Relaxed structures: CaNiH3

In CaNiH3, one Ca atom in 8 was replaced by Mg, Sr or Pb. All runs used one cell of 40 atoms, in which the atoms and the lattice relaxed.

Mg substituting for Ca in CaNiH3 (Pm-3m), 1 in 8, relaxed in PBEsol (VASP):
{"group": "Pm-3m", "cell": {"a": 6.919}, "sites": [["Ca", "1b", 0.5, 0.5, 0.5], ["Ca", "3c", 0, 0.5, 0.5], ["Ca", "3d", 0, 0, 0.5], ["H", "12i", 0, 0.2515, 0.2515], ["H", "12j", 0.2492, 0.2492, 0.5], ["Mg", "1a", 0, 0, 0], ["Ni", "8g", 0.2456, 0.2456, 0.2456]]}

Sr substituting for Ca in CaNiH3 (Pm-3m), 1 in 8, relaxed in PBEsol (VASP):
{"group": "Pm-3m", "cell": {"a": 7.002}, "sites": [["Ca", "1b", 0.5, 0.5, 0.5], ["Ca", "3c", 0, 0.5, 0.5], ["Ca", "3d", 0, 0, 0.5], ["H", "12i", 0, 0.2543, 0.2543], ["H", "12j", 0.2513, 0.2513, 0.5], ["Ni", "8g", 0.2527, 0.2527, 0.2527], ["Sr", "1a", 0, 0, 0]]}

Pb substituting for Ca in CaNiH3 (Pm-3m), 1 in 8, relaxed in PBEsol (VASP):
{"group": "Pm-3m", "cell": {"a": 6.988}, "sites": [["Ca", "1b", 0.5, 0.5, 0.5], ["Ca", "3c", 0, 0.5, 0.5], ["Ca", "3d", 0, 0, 0.5], ["H", "12i", 0, 0.2625, 0.2625], ["H", "12j", 0.251, 0.251, 0.5], ["Ni", "8g", 0.2504, 0.2504, 0.2504], ["Pb", "1a", 0, 0, 0]]}
